Computed properties of Cs2KMoBr4F2 (I4/mmm)

Cs2KMoBr4F2 was modelled from Cs2KMoCl6 (Fm-3m) by replacing Cl by Br, then replacing 33.3% of the Br by F in an ordered pattern.

Method
Structure relaxed by HSE06 in a DFT program. Relaxed separately: r2SCAN and the hybrid HSEsol.

Computing times, on virtual CPUs of a shared Intel Xeon server
Method | k-points | One run
HSE06 | 4×4×4 | 1.8 min on 4 CPUs
r2SCAN | 4×4×4 | 1.7 min on 1 CPU
HSEsol | 3×3×3 | 1.7 min on 2 CPUs
PBEsol+DMFT (w2dynamics) | 6×6×6 | not given
One run is the wall time to compute the 10-atom cell from scratch, at fixed geometry with those k-points, plus any analysis of its bands, orbitals and charges, which differs between methods. Semilocal runs correct the energies, forces and stresses of HSEsol for a coarse k-mesh, and a single run's time leaves them out. DMFT's k-points and times are for primitive cells, which can have fewer atoms, and one run covers its bands and all the iterations of its loop.

The cell's proportions changed by 27% as it relaxed. The formation energy's elemental references include the Br2 molecule. HSEsol is HSE06's screened hybrid on PBEsol in place of PBE. Bulk Cs2KMoBr4F2 was computed with parallel spins. At its relaxed geometry under PBEsol, the lower of two antiparallel starts ends within 15 meV per magnetic atom, so the true order is left open.

Properties
Band gap (eV): HSE06 gives 2.94, r2SCAN gives 1.81, HSEsol gives 2.82
Formation energy (eV/atom): HSE06 gives −1.964, r2SCAN gives −2.081
Spin moment per atom (μB): HSE06 gives 0.30, r2SCAN gives 0.30, HSEsol gives 0.30
Volume per atom (Å³): HSE06 gives 32.11, r2SCAN gives 31.42, HSEsol gives 30.38
Harmonic-mean electron mass (m_e): r2SCAN gives 0.990, HSEsol gives 1.581

PBEsol in a DFT program disagrees on the band gap, giving 0.75 eV. Dynamical mean-field theory (PBEsol+DMFT in w2dynamics; U = 3.7 eV and J = 0.53 eV on Mo d; a static U of 3 eV on Br p and 12 eV on F p) describes the paramagnet at 600 K. Such results depend on U and J, and a gap is typically 0.6 eV off. The paramagnet is an insulator, whose states are 77% Mo d just below the gap and 89% just above. It has a gap of about 1.5 eV and unscreened d moments of up to 2.9 μB.

Stability
At 0 K, HSE06 finds a vibration that is very soft or unstable.

Structure
data_Cs2KMoBr4F2
_symmetry_space_group_name_H-M 'I4/mmm'
_symmetry_Int_Tables_number 139
_cell_length_a 8.345
_cell_length_b 8.345
_cell_length_c 9.223
_cell_angle_alpha 90
_cell_angle_beta 90
_cell_angle_gamma 90
loop_
_atom_site_label
_atom_site_fract_x
_atom_site_fract_y
_atom_site_fract_z
Br1 0.2773 0.2773 0
F1 0 0 0.2812
K1 0 0 0
Mo1 0 0 0.5
Cs1 0 0.5 0.25